Relaxed structures: LiCu3

One point defect at a time was put into LiCu3: Li vacancy; Li-on-Cu antisite (site 1 of 2); Cu vacancy (site 2 of 2). The perfect cell has 32 atoms. Its lattice was held, and the atoms relaxed.

LiCu3 (I4/mmm), relaxed in r2SCAN (VASP):
{"group": "I4/mmm", "cell": {"a": 3.587, "c": 7.215}, "sites": [["Cu", "2b", 0, 0, 0.5], ["Cu", "4d", 0, 0.5, 0.25], ["Li", "2a", 0, 0, 0]]}

LiCu3 (I4/mmm), relaxed in PBEsol (GPAW):
{"group": "I4/mmm", "cell": {"a": 3.584, "c": 7.225}, "sites": [["Cu", "2b", 0, 0, 0.5], ["Cu", "4d", 0, 0.5, 0.25], ["Li", "2a", 0, 0, 0]]}

A neutral Li vacancy in LiCu3 (I4/mmm), 32-atom cell, relaxed in r2SCAN (VASP):
{"group": "P4/mmm", "cell": {"a": 7.174, "c": 7.215}, "sites": [["Cu", "1b", 0, 0, 0.5], ["Cu", "1d", 0.5, 0.5, 0.5], ["Cu", "2e", 0, 0.5, 0.5], ["Cu", "4j", 0.2458, 0.2458, 0], ["Cu", "8s", 0, 0.2456, 0.2454], ["Cu", "8t", 0.2485, 0.5, 0.249], ["Li", "1c", 0.5, 0.5, 0], ["Li", "2f", 0, 0.5, 0], ["Li", "4k", 0.2477, 0.2477, 0.5]]}

A neutral Li vacancy in LiCu3 (I4/mmm), 32-atom cell, relaxed in PBEsol (GPAW):
{"group": "P4/mmm", "cell": {"a": 7.168, "c": 7.225}, "sites": [["Cu", "1b", 0, 0, 0.5], ["Cu", "1d", 0.5, 0.5, 0.5], ["Cu", "2e", 0, 0.5, 0.5], ["Cu", "4j", 0.2454, 0.2454, 0], ["Cu", "8s", 0, 0.2457, 0.2457], ["Cu", "8t", 0.2488, 0.5, 0.2488], ["Li", "1c", 0.5, 0.5, 0], ["Li", "2f", 0, 0.5, 0], ["Li", "4k", 0.2491, 0.2491, 0.5]]}

A neutral Li-on-Cu antisite (site 1 of 2) in LiCu3 (I4/mmm), 32-atom cell, relaxed in r2SCAN (VASP):
{"group": "P-4m2", "cell": {"a": 7.174, "c": 7.215}, "sites": [["Cu", "1a", 0, 0, 0], ["Cu", "1c", 0.5, 0.5, 0.5], ["Cu", "1d", 0, 0, 0.5], ["Cu", "2g", 0, 0.5, 0.4966], ["Cu", "2g", 0, 0.5, 0.9988], ["Cu", "4h", 0.246, 0.246, 0], ["Cu", "4i", 0.2505, 0.2505, 0.5], ["Cu", "4j", 0, 0.249, 0.251], ["Cu", "4k", 0.2454, 0.5, 0.7476], ["Li", "1b", 0.5, 0.5, 0], ["Li", "4j", 0, 0.2482, 0.748], ["Li", "4k", 0.2459, 0.5, 0.2503]]}

A neutral Li-on-Cu antisite (site 1 of 2) in LiCu3 (I4/mmm), 32-atom cell, relaxed in PBEsol (GPAW):
{"group": "P-4m2", "cell": {"a": 7.168, "c": 7.225}, "sites": [["Cu", "1a", 0, 0, 0], ["Cu", "1c", 0.5, 0.5, 0.5], ["Cu", "1d", 0, 0, 0.5], ["Cu", "2g", 0, 0.5, 0], ["Cu", "2g", 0, 0.5, 0.4963], ["Cu", "4h", 0.2464, 0.2464, 0], ["Cu", "4i", 0.2501, 0.2501, 0.5], ["Cu", "4j", 0, 0.2497, 0.2507], ["Cu", "4k", 0.2447, 0.5, 0.7478], ["Li", "1b", 0.5, 0.5, 0], ["Li", "4j", 0, 0.2488, 0.749], ["Li", "4k", 0.2491, 0.5, 0.2504]]}

A neutral Cu vacancy (site 2 of 2) in LiCu3 (I4/mmm), 32-atom cell, relaxed in r2SCAN (VASP):
{"group": "P4/mmm", "cell": {"a": 7.174, "c": 7.215}, "sites": [["Cu", "1d", 0.5, 0.5, 0.5], ["Cu", "2e", 0, 0.5, 0.5], ["Cu", "4j", 0.2541, 0.2541, 0], ["Cu", "8s", 0, 0.2514, 0.2401], ["Cu", "8t", 0.2498, 0.5, 0.2553], ["Li", "1a", 0, 0, 0], ["Li", "1c", 0.5, 0.5, 0], ["Li", "2f", 0, 0.5, 0], ["Li", "4k", 0.2366, 0.2366, 0.5]]}

A neutral Cu vacancy (site 2 of 2) in LiCu3 (I4/mmm), 32-atom cell, relaxed in PBEsol (GPAW):
{"group": "P4/mmm", "cell": {"a": 7.168, "c": 7.225}, "sites": [["Cu", "1d", 0.5, 0.5, 0.5], ["Cu", "2e", 0, 0.5, 0.5], ["Cu", "4j", 0.254, 0.254, 0], ["Cu", "8s", 0, 0.251, 0.2405], ["Cu", "8t", 0.2498, 0.5, 0.2554], ["Li", "1a", 0, 0, 0], ["Li", "1c", 0.5, 0.5, 0], ["Li", "2f", 0, 0.5, 0], ["Li", "4k", 0.2363, 0.2363, 0.5]]}
